Relaxed structures: InGaSb2

A uniaxial stress strained InGaSb2 along [0001]. Positive strain is tensile. Indices refer to the conventional cell of the ordered crystal (R3m). On the cubic axes of the simpler crystal in which Ga and In aren't told apart, [0001] is of the type <111>. The atoms and the rest of the lattice relaxed, so that the only stress is the imposed one.

InGaSb2 (R3m), -1% uniaxial strain along [0001], relaxed in PBE (VASP):
{"group": "R3m", "cell": {"a": 4.555, "c": 22.09}, "sites": [["Ga", "3a", 0, 0, 0.0004], ["In", "3a", 0, 0, 0.4998], ["Sb", "3a", 0, 0, 0.3706], ["Sb", "3a", 0, 0, 0.8791]]}

InGaSb2 (R3m), +1% uniaxial strain along [0001], relaxed in PBE (VASP):
{"group": "R3m", "cell": {"a": 4.536, "c": 22.536}, "sites": [["Ga", "3a", 0, 0, 0.0002], ["In", "3a", 0, 0, 0.5008], ["Sb", "3a", 0, 0, 0.1202], ["Sb", "3a", 0, 0, 0.6288]]}

InGaSb2 (R3m), +2% uniaxial strain along [0001], relaxed in PBE (VASP):
{"group": "R3m", "cell": {"a": 4.527, "c": 22.759}, "sites": [["Ga", "3a", 0, 0, 0.9996], ["In", "3a", 0, 0, 0.4989], ["Sb", "3a", 0, 0, 0.3715], ["Sb", "3a", 0, 0, 0.88]]}

InGaSb2 (R3m), +2% uniaxial strain along [0001], other dimensions held, relaxed in PBE (VASP):
{"group": "R3m", "cell": {"a": 4.545, "c": 22.759}, "sites": [["Ga", "3a", 0, 0, 0.9997], ["In", "3a", 0, 0, 0.499], ["Sb", "3a", 0, 0, 0.3714], ["Sb", "3a", 0, 0, 0.8799]]}
